Relaxed structures: K2GeAs2

Biaxial strain was applied to K2GeAs2 in the (001) plane. Positive strain is tensile. The atoms and the rest of the lattice relaxed, so that the only stress is the imposed one.

K2GeAs2 (Ibam), +1% biaxial strain in the (001) plane, relaxed in PBEsol (GPAW):
{"group": "Ibam", "cell": {"a": 7.012, "b": 13.406, "c": 6.533}, "sites": [["As", "8j", 0.1708, 0.3951, 0.5], ["Ge", "4b", 0, 0.5, 0.25], ["K", "8j", 0.1669, 0.1415, 0.5]]}

K2GeAs2 (Ibam), +2% biaxial strain in the (001) plane, relaxed in PBEsol (GPAW):
{"group": "Ibam", "cell": {"a": 7.082, "b": 13.539, "c": 6.518}, "sites": [["As", "8j", 0.1695, 0.3957, 0.5], ["Ge", "4b", 0, 0.5, 0.25], ["K", "8j", 0.1686, 0.1414, 0.5]]}

K2GeAs2 (Ibam), +3% biaxial strain in the (001) plane, relaxed in PBEsol (GPAW):
{"group": "Ibam", "cell": {"a": 7.151, "b": 13.671, "c": 6.504}, "sites": [["As", "8j", 0.1681, 0.3964, 0.5], ["Ge", "4b", 0, 0.5, 0.25], ["K", "8j", 0.1707, 0.1411, 0.5]]}

K2GeAs2 (Ibam), +3% biaxial strain in the (001) plane, other dimensions held, relaxed in PBEsol (GPAW):
{"group": "Ibam", "cell": {"a": 7.151, "b": 13.671, "c": 6.549}, "sites": [["As", "8j", 0.1676, 0.3967, 0.5], ["Ge", "4b", 0, 0.5, 0.25], ["K", "8j", 0.1708, 0.1411, 0.5]]}
